Ag4Ga4TeSSe6 (P1)

This crystal was built from Ag2Ga2SSe3 (C2) by rearranging the Ga and Ag atoms into a pattern of space group P1, then replacing 50% of the S by Te in an ordered pattern.

We optimised the atoms and lattice with plane-wave r2SCAN in VASP. We then ran the hybrid HSE06 (VASP) on the result. For comparison we relaxed it with PBEsol (VASP).

Computing times, on virtual CPUs of a shared Intel Xeon server
Method | k-points | One run
r2SCAN (VASP) | 5×5×4 | not given
r2SCAN (GPAW) | 5×5×4 | 8.3 min on 8 CPUs
PBEsol (VASP) | 5×5×4 | not given
MGGAC (VASP) | 5×5×4 | not given
HSE12 (VASP) | 3×3×2 | not given
HSE06 (VASP) | 6×6×4 | not given
One run is the wall time to compute the 16-atom cell from scratch, at fixed geometry with those k-points, plus any analysis of its bands, orbitals and charges, which differs between methods. HSE06 (VASP) takes its exact exchange from every second k-point along each axis.

An atom moved by 0.9 Å as the cell relaxed, so its bonds may not be those that it was built with. The relaxed crystal lies within 0.1 Å of the higher symmetry Pm. In a test of crystals so near a higher symmetry, about one in twenty had stopped over 1 meV per atom short of its minimum. The formation energy's elemental references include the S8 molecule. HSE06 tends to make a metal's bands too wide and its moments too large, so a GGA is often nearer to measurement. The density of states is a broadened average over interpolated bands, and can be 20% or more from the value at the Fermi level itself.

The crystal is triclinic (P1). Its primitive cell in extended XYZ format, in Å:
16
Lattice="-6.5559 -2.9367 -0.1878 -3.7902 2.9741 -5.4141 2.7905 -5.8919 -5.1912" pbc="T T T"
Te -5.159 -1.558 -2.736
S -2.431 -1.645 -7.828
Ga -3.154 0.097 -3.55
Ga -4.466 -5.74 -7.502
Ga -1.843 -2.892 -6.134
Ga -5.803 -2.922 -5.016
Ag -7.174 -3.133 -8.769
Ag -4.29 -0.058 -7.389
Ag -8.192 -0.168 -5.971
Ag -2.925 -2.896 -9.907
Se -3.775 1.413 -5.34
Se -3.794 -4.447 -5.412
Se -4.967 -4.388 -9.299
Se -1.178 -1.5 -4.075
Se 0.19 -4.384 -6.623
Se -6.298 -1.611 -6.844

Property | Method and value
Formation energy (eV/atom) | r2SCAN gives −0.403, PBEsol gives −0.300
Volume per atom (Å³) | r2SCAN gives 25.62, PBEsol gives 25.02
Density of states within 0.4 eV of E_F (states/eV per atom) | r2SCAN gives 0.15, HSE06 gives 0.10, PBEsol gives 0.19

It has no band gap in r2SCAN, and the states at the Fermi level are mainly Se p and Ag d. It has none in HSE06 either.

At 0 K, the machine-learned potential PET-OMat-S finds a vibration that is very soft or unstable.